Magnetic moments of Li2MnRhF7 (Ima2)

The starting structure is that of Na2MgAlF7 (Ima2), with Mg replaced by Mn, Na replaced by Li, and Al replaced by Rh.

Method
VASP relaxed the atoms and the lattice in PBE+U, with PBE PAW potentials (Li_sv, F, Mn_pv, Rh_pv), a 520 eV cutoff, Gaussian smearing of 0.05 eV, U = 3.9 eV on Mn d and 4×4×4 k-points along the computed cell's own vectors. r2SCAN was run once at that geometry, with no U, from the same starting spins. The spins are collinear and spin–orbit coupling is left out, so no moment has an orbital part. An atom's moment is the part within a sphere round it, so the atoms' moments needn't add up to the cell's. In a test, such moments on V to Ni lay typically 0.2 to 0.4 μB from measured ordered moments. In a test, a search of spin orders like the one below ended with antiparallel spins for three in four known antiferromagnets, and with parallel ones for seven in eight ferromagnets.

Computing times, on virtual CPUs of a shared Intel Xeon server
Method | k-points | Work | Runs | Total CPU time
PBE+U (VASP) | 4×4×4 | 1 cell of 22 atoms, relaxed | 5 | 3.3 h
r2SCAN (VASP) | 4×4×4 | 1 cell of 22 atoms, fixed geometry | 1 | 2 h
A total includes any relaxation, mostly from another method's geometry, and further runs for band edges, spin states, other properties or references, whose cells and meshes can differ.

The atoms moved far, or the cell changed much in shape, as it relaxed. So its bonds may not be those of the starting structure. The PBE+U formation energy is against the pure elements, each relaxed by the same method but with no U on Mn. It includes the fitted corrections of Wang et al. (2021) that the Materials Project uses: −0.462 eV for each F and −1.668 eV for each Mn. In a test on known compounds, such values lay typically 0.05 eV per atom from measured enthalpies, and over 0.18 in one case of ten. It doesn't show whether the crystal is stable against other compounds.

Structure
The crystal is orthorhombic (Ima2). Its 22-atom cell in POSCAR format:
Li2MnRhF7
1.0
-5.4765 3.3968 3.9336
5.4765 -3.3968 3.9336
5.4765 3.3968 -3.9336
Li F Mn Rh
4 14 2 2
Direct
0.029 0.1132 0.4158
0.6974 0.6132 0.5842
0.989 0.989 0
0.989 0.489 0.5
0.5213 0.9475 0.3361
0.6114 0.1852 0.6639
0.6114 0.4475 0.9263
0.5213 0.6852 0.0737
0.1414 0.5694 0.3421
0.2273 0.7994 0.6579
0.2273 0.0694 0.928
0.1414 0.2994 0.072
0.9939 0.634 0.8599
0.7741 0.134 0.1401
0.6593 0.4579 0.3476
0.1103 0.3117 0.6524
0.1103 0.9579 0.2986
0.6593 0.8117 0.7014
0.8818 0.3861 0.9956
0.3905 0.8861 0.0044
0.3816 0.3816 0
0.3816 0.8816 0.5

Spin moments in μB, in the same order of atoms:
PBE+U: 0.00 0.00 0.00 0.00 −0.02 0.02 0.02 −0.02 0.02 −0.02 −0.02 0.02 0.00 0.00 0.00 0.00 0.00 0.00 4.64 −4.64 0.00 0.00
r2SCAN: 0.00 0.00 0.00 0.00 −0.02 0.02 0.02 −0.02 0.02 −0.02 −0.02 0.02 0.00 0.00 0.00 0.00 0.00 0.00 4.56 −4.56 0.00 0.00

Results
Net spin moment of the 22-atom cell: PBE+U gives 0.00 μB, r2SCAN gives 0.00 μB
Formation energy: PBE+U gives −2.630 eV/atom
Volume: PBE+U gives 13.30 Å³ per atom

In PBE+U the state given has antiparallel spins that cancel, and a gap at the computed k-points. Its spins started with sizes of 5 μB on Mn. The crystal was first relaxed from a start with parallel spins, and one other pattern of signs was then tried at that geometry. That lay 4 meV per atom of Mn below the first state, so it was relaxed in its turn and is the one given. The first had parallel spins, with a net moment of 10.00 μB for this cell. So small a difference leaves the true order open. The relaxation kept the symmetry of the atoms and their starting spins. Any distortions of under 0.02 Å were then averaged out.